Computed properties of Au8O3S (P-42m)

This crystal was derived from Cu8O3S (P-42m; itself made from Cu2O by substitution) by replacing Cu by Au.

The geometry is from PBEsol (VASP, 520 eV cutoff) under symmetry constraints. Single-point runs followed with the hybrid PBEsol0 (VASP) and r2SCAN+D3(BJ) (GPAW). Values from the machine-learned potential MACE-MPA-0 follow a separate relaxation.

Computing times, on virtual CPUs of a shared server
Method | k-points | One run
PBEsol (VASP) | 5×5×2 | not given
r2SCAN+D3(BJ) (GPAW) | 5×5×2 | 11 min on 8 CPUs
PBEsol0 (VASP) | 3×3×1 | not given
MACE-MPA-0 | n/a | under 1 s on 1 CPU
One run is the wall time to compute the 12-atom cell from scratch, at fixed geometry with those k-points, plus any analysis of its bands, orbitals and charges, which differs between methods.

The formation energy's elemental references include the S8 molecule.

The crystal is tetragonal, P-42m (No. 111), with a = 4.771 Å, c = 9.778 Å. Its sites are O 2g (0, 0, 0.270), 1b (1/2, 1/2, 1/2); S 1d (1/2, 1/2, 0); Au 4n (0.241, 0.759, 0.140), 4n (0.249, 0.249, 0.385).

Property | Method and value
Band gap (eV) | PBEsol gives 0.42, PBEsol0 gives 2.33, r2SCAN+D3(BJ) gives 0.75
Formation energy (eV/atom) | PBEsol gives 0.078, MACE-MPA-0 gives −0.030
Volume per atom (Å³) | PBEsol gives 18.54, MACE-MPA-0 gives 19.48
Bulk modulus (GPa) | MACE-MPA-0 gives 75
Harmonic-mean electron mass (m_e) | PBEsol gives 0.603
Harmonic-mean hole mass (m_e) | PBEsol gives 0.25
Highest TO phonon at Γ (cm⁻¹) | PBEsol gives 602, MACE-MPA-0 gives 444

In PBEsol the gap is direct; the valence edge is mainly Au d and Au s.

At 0 K, PBEsol finds a vibration that is very soft or unstable. In PBEsol it is unstable against its elements.